Crystal record: HgGaSTe (P-3m1)

This crystal was derived from InGaSTe (P-3m1; itself made from GaS by substitution) by replacing In by Hg.

Method
We optimised the atoms and lattice with plane-wave r2SCAN+D3(BJ) in our DFT code, keeping the symmetry. For comparison we relaxed it with the hybrid HSE06+D3(BJ) (our DFT code), rVV10 (our DFT code) and LDA (VASP).

Computing times, on virtual CPUs of a shared AMD EPYC server
Method | k-points | One run
r2SCAN+D3(BJ) (our DFT code) | 10×10×2 | 48 s on 1 CPU
r2SCAN+D3(BJ) (VASP) | 10×10×2 | not given
rVV10 (our DFT code) | 10×10×2 | 29 s on 1 CPU
LDA (VASP) | 10×10×2 | not given
r2SCAN+D3(BJ) (GPAW) | 10×10×2 | not given
HISS+SOC (our DFT code) | 6×6×1 | 2.1 min on 4 CPUs
HSE06+D3(BJ) (our DFT code) | 10×10×2 | 41 s on 6 CPUs
One run is the wall time to compute the 8-atom cell from scratch, at fixed geometry with those k-points, plus any analysis of its bands, orbitals and charges, which differs between methods.

The cell's proportions changed by 23% as it relaxed. The formation energy's elemental references include the S8 molecule. HSE06+D3(BJ) (our DFT code): In tests on layered crystals, this functional made a layer's own lattice about 1% too small, and put the layers about 3% too close. HSE06+D3(BJ) tends to make a metal's bands too wide and its moments too large, so a GGA is often nearer to measurement. The density of states is a broadened average over interpolated bands, and can be 20% or more from the value at the Fermi level itself.

Structure
Trigonal, P-3m1 (No. 164), with a = 3.584 Å, c = 18.265 Å
S 2d (2/3, 1/3, 0.4129)
Ga 2d (1/3, 2/3, 0.3548)
Hg 2d (1/3, 2/3, 0.2182)
Te 2d (2/3, 1/3, 0.0998)

Properties
Property | r2SCAN+D3(BJ) | HSE06+D3(BJ) | rVV10 | LDA
Formation energy (eV/atom) | −0.348 | −0.356 | −0.284 | −0.309
Volume per atom (Å³) | 25.40 | 24.03 | 26.62 | 24.08
Density of states at E_F (states/eV per atom) | 0.23 | 0.18 | 0.25 | 0.22
Highest phonon at Γ (cm⁻¹) | 352 | 369 | 330 | n/a

It has no band gap in r2SCAN+D3(BJ), and the states at the Fermi level are mainly Te p. It has none in HSE06+D3(BJ) either.

Stability
At 0 K, r2SCAN+D3(BJ) finds no imaginary vibration at the zone centre, though r2SCAN+D3(BJ) in the program VASP finds a vibration that is very soft or unstable.